Relaxed structures: Cd3Hg2ZnS6

One point defect at a time was put into Cd3Hg2ZnS6: S vacancy (next to 3 Cd and 1 Hg); Cd vacancy (site 3 of 3). The perfect cell has 48 atoms. Its lattice was held, and the atoms relaxed.

Cd3Hg2ZnS6 (P3m1), relaxed in r2SCAN (our DFT code):
{"group": "P3m1", "cell": {"a": 4.105, "c": 20.246}, "sites": [["Cd", "1a", 0, 0, 0.5087], ["Cd", "1a", 0, 0, 0.8249], ["Cd", "1c", "2/3", "1/3", 0.3389], ["Hg", "1a", 0, 0, 0.1692], ["Hg", "1c", "2/3", "1/3", 0.997], ["S", "1a", 0, 0, 0.2953], ["S", "1a", 0, 0, 0.6345], ["S", "1a", 0, 0, 0.9504], ["S", "1c", "2/3", "1/3", 0.1228], ["S", "1c", "2/3", "1/3", 0.4644], ["S", "1c", "2/3", "1/3", 0.7816], ["Zn", "1c", "2/3", "1/3", 0.6664]]}

Cd3Hg2ZnS6 (P3m1), relaxed in LDA (CP2K):
{"group": "P3m1", "cell": {"a": 4.04, "c": 19.988}, "sites": [["Cd", "1a", 0, 0, 0.1744], ["Cd", "1a", 0, 0, 0.4908], ["Cd", "1c", "2/3", "1/3", 0.6612], ["Hg", "1a", 0, 0, 0.8312], ["Hg", "1c", "2/3", "1/3", 0.0028], ["S", "1a", 0, 0, 0.049], ["S", "1a", 0, 0, 0.365], ["S", "1a", 0, 0, 0.7057], ["S", "1c", "2/3", "1/3", 0.2188], ["S", "1c", "2/3", "1/3", 0.5358], ["S", "1c", "2/3", "1/3", 0.8775], ["Zn", "1c", "2/3", "1/3", 0.334]]}

A neutral S vacancy (next to 3 Cd and 1 Hg) in Cd3Hg2ZnS6 (P3m1), 48-atom cell, relaxed in r2SCAN (our DFT code):
{"group": "P3m1", "cell": {"a": 8.21, "c": 20.246}, "sites": [["Cd", "1b", "1/3", "2/3", 0.5077], ["Cd", "1b", "1/3", "2/3", 0.8244], ["Cd", "1c", "2/3", "1/3", 0.3368], ["Cd", "3d", 0.1574, 0.3149, 0.3335], ["Cd", "3d", 0.3323, 0.1662, 0.5057], ["Cd", "3d", 0.3326, 0.1663, 0.8281], ["Hg", "1b", "1/3", "2/3", 0.239], ["Hg", "1c", "2/3", "1/3", 0.9978], ["Hg", "3d", 0.1705, 0.3409, 0.0038], ["Hg", "3d", 0.3118, 0.1559, 0.1509], ["S", "1b", "1/3", "2/3", 0.6329], ["S", "1b", "1/3", "2/3", 0.9498], ["S", "1c", "2/3", "1/3", 0.1232], ["S", "1c", "2/3", "1/3", 0.4624], ["S", "1c", "2/3", "1/3", 0.7821], ["S", "3d", 0.1659, 0.3318, 0.7812], ["S", "3d", 0.1682, 0.3364, 0.4587], ["S", "3d", 0.185, 0.3699, 0.1304], ["S", "3d", 0.328, 0.164, 0.9537], ["S", "3d", 0.3328, 0.1664, 0.6318], ["S", "3d", 0.3385, 0.1693, 0.2888], ["Zn", "1c", "2/3", "1/3", 0.6665], ["Zn", "3d", 0.1658, 0.3315, 0.6662]]}

A neutral S vacancy (next to 3 Cd and 1 Hg) in Cd3Hg2ZnS6 (P3m1), 48-atom cell, relaxed in PBEsol (our DFT code):
{"group": "P3m1", "cell": {"a": 8.141, "c": 20.059}, "sites": [["Cd", "1a", 0, 0, 0.5073], ["Cd", "1a", 0, 0, 0.825], ["Cd", "1b", "1/3", "2/3", 0.3368], ["Cd", "3d", 0.3427, 0.1714, 0.3317], ["Cd", "3d", 0.5005, 0.001, 0.8286], ["Cd", "3d", 0.501, 0.002, 0.5047], ["Hg", "1a", 0, 0, 0.2334], ["Hg", "1b", "1/3", "2/3", 0.9962], ["Hg", "3d", 0.3254, 0.1627, 0.0048], ["Hg", "3d", 0.5084, 0.0169, 0.1543], ["S", "1a", 0, 0, 0.6327], ["S", "1a", 0, 0, 0.9507], ["S", "1b", "1/3", "2/3", 0.1222], ["S", "1b", "1/3", "2/3", 0.4622], ["S", "1b", "1/3", "2/3", 0.7825], ["S", "3d", 0.0051, 0.5025, 0.2888], ["S", "3d", 0.2969, 0.1484, 0.1316], ["S", "3d", 0.3295, 0.1648, 0.4577], ["S", "3d", 0.3348, 0.1674, 0.7815], ["S", "3d", 0.5003, 0.0006, 0.6313], ["S", "3d", 0.5033, 0.0065, 0.9546], ["Zn", "1b", "1/3", "2/3", 0.6659], ["Zn", "3d", 0.3352, 0.1676, 0.6657]]}

A neutral S vacancy (next to 3 Cd and 1 Hg) in Cd3Hg2ZnS6 (P3m1), 48-atom cell, relaxed in LDA (CP2K):
{"group": "P3m1", "cell": {"a": 8.081, "c": 19.988}, "sites": [["Cd", "1a", 0, 0, 0.508], ["Cd", "1a", 0, 0, 0.8251], ["Cd", "1b", "1/3", "2/3", 0.3359], ["Cd", "3d", 0.3309, 0.1654, 0.3301], ["Cd", "3d", 0.5006, 0.0011, 0.8292], ["Cd", "3d", 0.5014, 0.0027, 0.5043], ["Hg", "1a", 0, 0, 0.2307], ["Hg", "1b", "1/3", "2/3", 0.9957], ["Hg", "3d", 0.3243, 0.1621, 0.006], ["Hg", "3d", 0.5071, 0.0143, 0.1565], ["S", "1a", 0, 0, 0.6335], ["S", "1a", 0, 0, 0.9511], ["S", "1b", "1/3", "2/3", 0.1215], ["S", "1b", "1/3", "2/3", 0.4615], ["S", "1b", "1/3", "2/3", 0.7819], ["S", "3d", 0.0035, 0.5017, 0.2884], ["S", "3d", 0.2959, 0.148, 0.1326], ["S", "3d", 0.3284, 0.1642, 0.4566], ["S", "3d", 0.3351, 0.1676, 0.7809], ["S", "3d", 0.5003, 0.0006, 0.6313], ["S", "3d", 0.5039, 0.0078, 0.9555], ["Zn", "1b", "1/3", "2/3", 0.6655], ["Zn", "3d", 0.3356, 0.1678, 0.6653]]}

A neutral Cd vacancy (site 3 of 3) in Cd3Hg2ZnS6 (P3m1), 48-atom cell, relaxed in r2SCAN (our DFT code):
{"group": "P3m1", "cell": {"a": 8.21, "c": 20.246}, "sites": [["Cd", "1a", 0, 0, 0.5101], ["Cd", "1b", "1/3", "2/3", 0.3398], ["Cd", "3d", 0.0001, 0.5, 0.5114], ["Cd", "3d", 0.3352, 0.1676, 0.3395], ["Cd", "3d", 0.5051, 0.0101, 0.8216], ["Hg", "1a", 0, 0, 0.1704], ["Hg", "1b", "1/3", "2/3", 0.9853], ["Hg", "3d", 0.0049, 0.5024, 0.1674], ["Hg", "3d", 0.3129, 0.1565, 0.9946], ["S", "1a", 0, 0, 0.2957], ["S", "1a", 0, 0, 0.6352], ["S", "1a", 0, 0, 0.9393], ["S", "1b", "1/3", "2/3", 0.1173], ["S", "1b", "1/3", "2/3", 0.465], ["S", "1b", "1/3", "2/3", 0.7852], ["S", "3d", 0.0003, 0.5002, 0.6369], ["S", "3d", 0.0006, 0.5003, 0.2937], ["S", "3d", 0.3181, 0.159, 0.7854], ["S", "3d", 0.3324, 0.1662, 0.1214], ["S", "3d", 0.3343, 0.1671, 0.4648], ["S", "3d", 0.5034, 0.0068, 0.9507], ["Zn", "1b", "1/3", "2/3", 0.6696], ["Zn", "3d", 0.3306, 0.1653, 0.672]]}

A neutral Cd vacancy (site 3 of 3) in Cd3Hg2ZnS6 (P3m1), 48-atom cell, relaxed in PBEsol (our DFT code):
{"group": "P3m1", "cell": {"a": 8.141, "c": 20.059}, "sites": [["Cd", "1a", 0, 0, 0.5102], ["Cd", "1b", "1/3", "2/3", 0.3397], ["Cd", "3d", 0, 0.5, 0.5114], ["Cd", "3d", 0.3353, 0.1676, 0.3395], ["Cd", "3d", 0.5056, 0.0111, 0.8214], ["Hg", "1a", 0, 0, 0.1702], ["Hg", "1b", "1/3", "2/3", 0.9872], ["Hg", "3d", 0.0029, 0.5015, 0.1671], ["Hg", "3d", 0.3138, 0.1569, 0.9936], ["S", "1a", 0, 0, 0.2956], ["S", "1a", 0, 0, 0.6354], ["S", "1a", 0, 0, 0.9383], ["S", "1b", "1/3", "2/3", 0.1179], ["S", "1b", "1/3", "2/3", 0.4651], ["S", "1b", "1/3", "2/3", 0.7857], ["S", "3d", 0, 0.5, 0.6371], ["S", "3d", 0.0006, 0.5003, 0.2935], ["S", "3d", 0.3149, 0.1574, 0.7864], ["S", "3d", 0.3319, 0.166, 0.1209], ["S", "3d", 0.3343, 0.1671, 0.4648], ["S", "3d", 0.503, 0.0059, 0.9506], ["Zn", "1b", "1/3", "2/3", 0.6695], ["Zn", "3d", 0.3308, 0.1654, 0.6723]]}

A neutral Cd vacancy (site 3 of 3) in Cd3Hg2ZnS6 (P3m1), 48-atom cell, relaxed in LDA (CP2K):
{"group": "P3m1", "cell": {"a": 8.081, "c": 19.988}, "sites": [["Cd", "1a", 0, 0, 0.5108], ["Cd", "1b", "1/3", "2/3", 0.3396], ["Cd", "3d", 0.0001, 0.5001, 0.5127], ["Cd", "3d", 0.3361, 0.1681, 0.3396], ["Cd", "3d", 0.5063, 0.0125, 0.8218], ["Hg", "1a", 0, 0, 0.1705], ["Hg", "1b", "1/3", "2/3", 0.9871], ["Hg", "3d", 0.0026, 0.5013, 0.1661], ["Hg", "3d", 0.3109, 0.1554, 0.9932], ["S", "1a", 0, 0, 0.2952], ["S", "1a", 0, 0, 0.636], ["S", "1a", 0, 0, 0.935], ["S", "1b", "1/3", "2/3", 0.117], ["S", "1b", "1/3", "2/3", 0.4651], ["S", "1b", "1/3", "2/3", 0.7857], ["S", "3d", 0.0006, 0.5003, 0.2922], ["S", "3d", 0.3091, 0.1545, 0.7869], ["S", "3d", 0.3308, 0.1654, 0.12], ["S", "3d", 0.3347, 0.1673, 0.4649], ["S", "3d", 0.5002, 0.0003, 0.6384], ["S", "3d", 0.5033, 0.0066, 0.9508], ["Zn", "1b", "1/3", "2/3", 0.6701], ["Zn", "3d", 0.33, 0.165, 0.6731]]}
